Crystal record: BaAu2InBi (I-4m2)

The starting structure is a calculated one from the Alexandria database (agm005022217).

Our DFT code relaxed the cell in r2SCAN, with our DFT code's soft PAW datasets, plane waves to 500 eV, Gaussian smearing of 0.1 eV. That geometry also served for the hybrid HISS+SOC (our DFT code). A copy was also relaxed with PBEsol (our DFT code) and the machine-learned potential PET-OMat-S.

Computing times, on virtual CPUs of a shared AMD EPYC server
Method | k-points | One run
r2SCAN (our DFT code) | 8×8×8 | 80 s on 1 CPU
r2SCAN (VASP) | 8×8×8 | not given
PBEsol (our DFT code) | 8×8×8 | 45 s on 1 CPU
r2SCAN+D3(BJ)-ATM+SOC (our DFT code) | 8×8×8 | 2.5 min on 1 CPU
HSE06 (our DFT code) | 8×8×8 | 88 s on 8 CPUs
HISS+SOC (our DFT code) | 8×8×8 | 5.1 min on 16 CPUs
PET-OMat-S | n/a | under 1 s on 1 CPU
One run is the wall time to compute the 5-atom cell from scratch, at fixed geometry with those k-points, plus any analysis of its bands, orbitals and charges, which differs between methods.

HISS+SOC tends to make a metal's bands too wide and its moments too large, so a GGA is often nearer to measurement. HISS is a doubly range-separated hybrid on PBE, with exact exchange only at middle range. The density of states is a broadened average over interpolated bands, and can be 20% or more from the value at the Fermi level itself.

Property | r2SCAN | PBEsol | HISS+SOC | PET-OMat-S
Formation energy (eV/atom) | −0.584 | −0.530 | n/a | −0.546
Volume per atom (Å³) | 27.74 | 26.86 | n/a | 28.80
Bulk modulus (GPa) | n/a | 63 | n/a | 54
Density of states at E_F (states/eV per atom) | 0.48 | 0.49 | 0.41 | n/a
Highest phonon at Γ (cm⁻¹) | n/a | 129 | n/a | 112

It has no band gap in r2SCAN. It has none in HSE06 or HISS+SOC either.

At 0 K, PBEsol finds no imaginary vibration at the zone centre.

data_BaAu2InBi
_symmetry_space_group_name_H-M 'I-4m2'
_symmetry_Int_Tables_number 119
_cell_length_a 4.774
_cell_length_b 4.774
_cell_length_c 12.169
_cell_angle_alpha 90
_cell_angle_beta 90
_cell_angle_gamma 90
loop_
_atom_site_label
_atom_site_fract_x
_atom_site_fract_y
_atom_site_fract_z
In1 0 0.5 0.25
Ba1 0 0 0
Au1 0 0 0.3879
Bi1 0.5 0 0.25